Relaxed structures: Ti2GaC

In Ti2GaC, every Ti atom was replaced by Sc or Zr. Each began in the structure of Ti2GaC, and the atoms and the lattice relaxed within its symmetry.

Ti2GaC (R3m), relaxed in BLYP (VASP):
{"group": "R3m", "cell": {"a": 3.118, "c": 20.501}, "sites": [["C", "3a", 0, 0, 0.6117], ["Ga", "3a", 0, 0, 0.4437], ["Ti", "3a", 0, 0, 0.2211], ["Ti", "3a", 0, 0, 0.9998]]}

Ti2GaC (R3m), relaxed in rMS-RPBEl (VASP):
{"group": "R3m", "cell": {"a": 3.071, "c": 20.27}, "sites": [["C", "3a", 0, 0, 0.3884], ["Ga", "3a", 0, 0, 0.5563], ["Ti", "3a", 0, 0, 0.7798], ["Ti", "3a", 0, 0, 0.9993]]}

Ti2GaC (R3m), relaxed in LDA (CP2K):
{"group": "R3m", "cell": {"a": 3.013, "c": 19.834}, "sites": [["C", "3a", 0, 0, 0.6116], ["Ga", "3a", 0, 0, 0.4437], ["Ti", "3a", 0, 0, 0.0009], ["Ti", "3a", 0, 0, 0.2201]]}

Sc2GaC (R3m), relaxed in PBEsol (our DFT code):
{"group": "R3m", "cell": {"a": 3.26, "c": 21.755}, "sites": [["C", "3a", 0, 0, 0.6109], ["Ga", "3a", 0, 0, 0.4433], ["Sc", "3a", 0, 0, 0.001], ["Sc", "3a", 0, 0, 0.221]]}

Sc2GaC (R3m), relaxed in rMS-RPBEl (VASP):
{"group": "R3m", "cell": {"a": 3.323, "c": 22.047}, "sites": [["C", "3a", 0, 0, 0.3891], ["Ga", "3a", 0, 0, 0.5573], ["Sc", "3a", 0, 0, 0.7788], ["Sc", "3a", 0, 0, 0.9987]]}

Sc2GaC (R3m), relaxed in r2SCAN+SOC (our DFT code):
{"group": "R3m", "cell": {"a": 3.291, "c": 21.923}, "sites": [["C", "3a", 0, 0, 0.389], ["Ga", "3a", 0, 0, 0.5569], ["Sc", "3a", 0, 0, 0.7788], ["Sc", "3a", 0, 0, 0.999]]}

Sc2GaC (R3m), relaxed in HSE06 (our DFT code):
{"group": "R3m", "cell": {"a": 3.281, "c": 22.186}, "sites": [["C", "3a", 0, 0, 0.3889], ["Ga", "3a", 0, 0, 0.5568], ["Sc", "3a", 0, 0, 0.7782], ["Sc", "3a", 0, 0, 0]]}

Sc2GaC (R3m), relaxed in LDA (CP2K):
{"group": "R3m", "cell": {"a": 3.233, "c": 21.436}, "sites": [["C", "3a", 0, 0, 0.3891], ["Ga", "3a", 0, 0, 0.5567], ["Sc", "3a", 0, 0, 0.7794], ["Sc", "3a", 0, 0, 0.9986]]}

Zr2GaC (R3m), relaxed in BLYP (VASP):
{"group": "R3m", "cell": {"a": 3.37, "c": 21.769}, "sites": [["C", "3a", 0, 0, 0.6119], ["Ga", "3a", 0, 0, 0.4436], ["Zr", "3a", 0, 0, 0.0022], ["Zr", "3a", 0, 0, 0.2186]]}

Zr2GaC (R3m), relaxed in rMS-RPBEl (VASP):
{"group": "R3m", "cell": {"a": 3.314, "c": 21.542}, "sites": [["C", "3a", 0, 0, 0.3883], ["Ga", "3a", 0, 0, 0.5564], ["Zr", "3a", 0, 0, 0.7817], ["Zr", "3a", 0, 0, 0.9974]]}

Zr2GaC (R3m), relaxed in LDA (CP2K):
{"group": "R3m", "cell": {"a": 3.263, "c": 21.088}, "sites": [["C", "3a", 0, 0, 0.6116], ["Ga", "3a", 0, 0, 0.4437], ["Zr", "3a", 0, 0, 0.0031], ["Zr", "3a", 0, 0, 0.2178]]}

Sc2GaC (R3m), held on the lattice of Ti2GaC, relaxed in r2SCAN (our DFT code):
{"group": "R3m", "cell": {"a": 3.059, "c": 20.189}, "sites": [["C", "3a", 0, 0, 0.6108], ["Ga", "3a", 0, 0, 0.4436], ["Sc", "3a", 0, 0, 0.0047], ["Sc", "3a", 0, 0, 0.2171]]}

Sc2GaC (R3m), held on the lattice of Ti2GaC, relaxed in PBEsol (our DFT code):
{"group": "R3m", "cell": {"a": 3.037, "c": 20.065}, "sites": [["C", "3a", 0, 0, 0.6108], ["Ga", "3a", 0, 0, 0.4439], ["Sc", "3a", 0, 0, 0.0048], ["Sc", "3a", 0, 0, 0.2168]]}

Sc2GaC (R3m), held on the lattice of Ti2GaC, relaxed in rMS-RPBEl (VASP):
{"group": "R3m", "cell": {"a": 3.071, "c": 20.27}, "sites": [["C", "3a", 0, 0, 0.3892], ["Ga", "3a", 0, 0, 0.5563], ["Sc", "3a", 0, 0, 0.7833], ["Sc", "3a", 0, 0, 0.9949]]}

Sc2GaC (R3m), held on the lattice of Ti2GaC, relaxed in r2SCAN+SOC (our DFT code):
{"group": "R3m", "cell": {"a": 3.059, "c": 20.188}, "sites": [["C", "3a", 0, 0, 0.3892], ["Ga", "3a", 0, 0, 0.5564], ["Sc", "3a", 0, 0, 0.7829], ["Sc", "3a", 0, 0, 0.9953]]}

Sc2GaC (R3m), held on the lattice of Ti2GaC, relaxed in HSE06 (our DFT code):
{"group": "R3m", "cell": {"a": 3.045, "c": 20.202}, "sites": [["C", "3a", 0, 0, 0.6109], ["Ga", "3a", 0, 0, 0.4435], ["Sc", "3a", 0, 0, 0.0041], ["Sc", "3a", 0, 0, 0.2177]]}

Sc2GaC (R3m), held on the lattice of Ti2GaC, relaxed in LDA (CP2K):
{"group": "R3m", "cell": {"a": 3.013, "c": 19.833}, "sites": [["C", "3a", 0, 0, 0.6109], ["Ga", "3a", 0, 0, 0.4439], ["Sc", "3a", 0, 0, 0.0051], ["Sc", "3a", 0, 0, 0.2163]]}
